In4Al2P3Sb2As (R3)

This crystal was derived from In4Al2P3As3 (R3; itself made from InAs by substitution) by replacing 66.7% of the As by Sb in an ordered pattern.

How was it computed?
Structure relaxed by r2SCAN in the program VASP. Also run on that structure: the hybrid HSE06 (VASP). Relaxed separately: PBEsol (VASP).

Computing times, on virtual CPUs of a shared Intel Xeon server
Method | k-points | One run
r2SCAN (VASP) | 6×6×6 | not given
r2SCAN (GPAW) | 6×6×6 | 21 min on 8 CPUs
PBEsol (VASP) | 6×6×6 | not given
MS0 (VASP) | 6×6×6 | not given
HSE06 (VASP) | 6×6×6 | not given
One run is the wall time to compute the 12-atom cell from scratch, at fixed geometry with those k-points, plus any analysis of its bands, orbitals and charges, which differs between methods. HSE06 (VASP) takes its exact exchange from every second k-point along each axis.

Spin-orbit coupling is left out of the properties listed below, though the crystal holds Sb. The formation energy's elemental references include orthorhombic P.

Where are the atoms?
The crystal is trigonal (R3). Its primitive cell in fractional coordinates:
a, b, c = 8.188, 8.188, 8.188 Å; α, β, γ = 53.04°, 53.04°, 53.04°
Al 0.8345 0.8345 0.8345
Al 0.1788 0.1788 0.1788
P 0.5439 0.1864 0.8845
P 0.8845 0.5439 0.1864
P 0.1864 0.8845 0.5439
Sb 0.3715 0.3715 0.3715
Sb 0.0528 0.0528 0.0528
As 0.7141 0.7141 0.7141
In 0.5029 0.5029 0.5029
In 0.6723 0.3353 0.972
In 0.972 0.6723 0.3353
In 0.3353 0.972 0.6723

What does the calculation predict?
Method | Band gap (eV) | Formation energy (eV/atom) | Volume per atom (Å³)
r2SCAN | 0.25 | −0.312 | 27.07
HSE06 | 0.46 | n/a | n/a
PBEsol | 0.00 | −0.156 | 26.76

The r2SCAN gap is so narrow that the bands may be crossed or inverted.

What is known of its stability?
At 0 K, the machine-learned potential PET-OMAD-S finds no imaginary vibration at the zone centre. Its r2SCAN energy of mixing from In4Al2P3As3 and In4Al2P3Sb3 in the R3 structure is +8 meV/atom.